Computed properties of NaFeSn (P63/mmc)

NaFeSn was built from NaCuSn (P63/mmc; itself made from LaCuSi by substitution) by replacing Cu by Fe.

How was it computed?
GPAW relaxed the cell in PBE, with GPAW's PBE PAW data sets, plane waves to 550 eV, Gaussian smearing of 0.1 eV. A copy was also relaxed with the machine-learned potential SevenNet-0.

Computing times, on virtual CPUs of a shared server
Method | k-points | One run
PBE (GPAW) | 10×10×6 | 2.2 min on 4 CPUs
SevenNet-0 | n/a | under 1 s on 1 CPU
One run is the wall time to compute the 6-atom cell from scratch, at fixed geometry with those k-points, plus any analysis of its bands, orbitals and charges, which differs between methods.

The density of states is a broadened average over interpolated bands, and can be 20% or more from the value at the Fermi level itself. Bulk NaFeSn was computed with parallel spins. At its relaxed geometry under PBE, the lower of two antiparallel starts ends about 50 meV per magnetic atom lower, so the moment, gap and stability given are not the ground state's.

Where are the atoms?
The crystal is hexagonal, P63/mmc (No. 194), with a = 4.840 Å, c = 5.778 Å. Its sites are Na 2a (0, 0, 0); Fe 2d (2/3, 1/3, 1/4); Sn 2c (1/3, 2/3, 1/4).

What does the calculation predict?
Property | Method and value
Formation energy (eV/atom) | PBE gives 0.290, SevenNet-0 gives 0.342
Spin moment per atom (μB) | PBE gives 0.89
Volume per atom (Å³) | PBE gives 19.54, SevenNet-0 gives 20.16
Bulk modulus (GPa) | SevenNet-0 gives 43
Density of states at E_F (states/eV per atom) | PBE gives 1.21

It has no band gap in PBE, and the states at the Fermi level are mainly Fe d. Local-orbital PBE in the program CP2K has no result, as it failed a test of convergence.

What is known of its stability?
At 0 K, SevenNet-0 finds it unstable, with imaginary vibration in a supercell of 48 atoms (down to 26i cm⁻¹). In PBE it is unstable against its elements.